Relaxed structures: PtNi3Ge2Si2

A uniaxial stress strained PtNi3Ge2Si2 along [001]. Positive strain is tensile. Indices refer to the conventional cell of the ordered crystal (Pm). The atoms and the rest of the lattice relaxed, so that the only stress is the imposed one.

PtNi3Ge2Si2 (Pm), relaxed in PBEsol (GPAW):
{"group": "Pm", "cell": {"a": 5.303, "b": 3.472, "c": 5.784, "beta": 90.61}, "sites": [["Ge", "1b", 0.336, 0.5, 0.0795], ["Ge", "1b", 0.8054, 0.5, 0.4285], ["Ni", "1a", 0.4997, 0, 0.3226], ["Ni", "1b", 0.4863, 0.5, 0.6935], ["Ni", "1b", 0.9961, 0.5, 0.8035], ["Pt", "1a", 0.0008, 0, 0.1831], ["Si", "1a", 0.1911, 0, 0.5971], ["Si", "1a", 0.6847, 0, 0.8921]]}

PtNi3Ge2Si2 (Pm), +1% uniaxial strain along [001], relaxed in PBEsol (GPAW):
{"group": "Pm", "cell": {"a": 5.301, "b": 3.45, "c": 5.842, "beta": 90.63}, "sites": [["Ge", "1b", 0.3357, 0.5, 0.0776], ["Ge", "1b", 0.8047, 0.5, 0.4303], ["Ni", "1a", 0.4988, 0, 0.3219], ["Ni", "1b", 0.4867, 0.5, 0.6943], ["Ni", "1b", 0.9964, 0.5, 0.8029], ["Pt", "1a", 0.0001, 0, 0.1841], ["Si", "1a", 0.1916, 0, 0.5953], ["Si", "1a", 0.6859, 0, 0.8936]]}

PtNi3Ge2Si2 (Pm), +2% uniaxial strain along [001], relaxed in PBEsol (GPAW):
{"group": "Pm", "cell": {"a": 5.298, "b": 3.429, "c": 5.9, "beta": 90.66}, "sites": [["Ge", "1b", 0.3354, 0.5, 0.0758], ["Ge", "1b", 0.804, 0.5, 0.4319], ["Ni", "1a", 0.498, 0, 0.3213], ["Ni", "1b", 0.4872, 0.5, 0.6952], ["Ni", "1b", 0.9967, 0.5, 0.8022], ["Pt", "1a", 0.9994, 0, 0.1851], ["Si", "1a", 0.1922, 0, 0.5936], ["Si", "1a", 0.6872, 0, 0.895]]}

PtNi3Ge2Si2 (Pm), +3% uniaxial strain along [001], relaxed in PBEsol (GPAW):
{"group": "Pm", "cell": {"a": 5.292, "b": 3.411, "c": 5.958, "beta": 90.69}, "sites": [["Ge", "1b", 0.3351, 0.5, 0.0741], ["Ge", "1b", 0.8032, 0.5, 0.4333], ["Ni", "1a", 0.4972, 0, 0.3206], ["Ni", "1b", 0.4877, 0.5, 0.6961], ["Ni", "1b", 0.997, 0.5, 0.8014], ["Pt", "1a", 0.9986, 0, 0.186], ["Si", "1a", 0.1928, 0, 0.5922], ["Si", "1a", 0.6885, 0, 0.8962]]}

PtNi3Ge2Si2 (Pm), +3% uniaxial strain along [001], other dimensions held, relaxed in PBEsol (GPAW):
{"group": "Pm", "cell": {"a": 5.303, "b": 3.471, "c": 5.958, "beta": 90.62}, "sites": [["Ge", "1b", 0.3332, 0.5, 0.0762], ["Ge", "1b", 0.8027, 0.5, 0.4308], ["Ni", "1a", 0.4968, 0, 0.3201], ["Ni", "1b", 0.4887, 0.5, 0.6974], ["Ni", "1b", 0.9971, 0.5, 0.8006], ["Pt", "1a", 0.998, 0, 0.1864], ["Si", "1a", 0.194, 0, 0.5942], ["Si", "1a", 0.6894, 0, 0.8944]]}
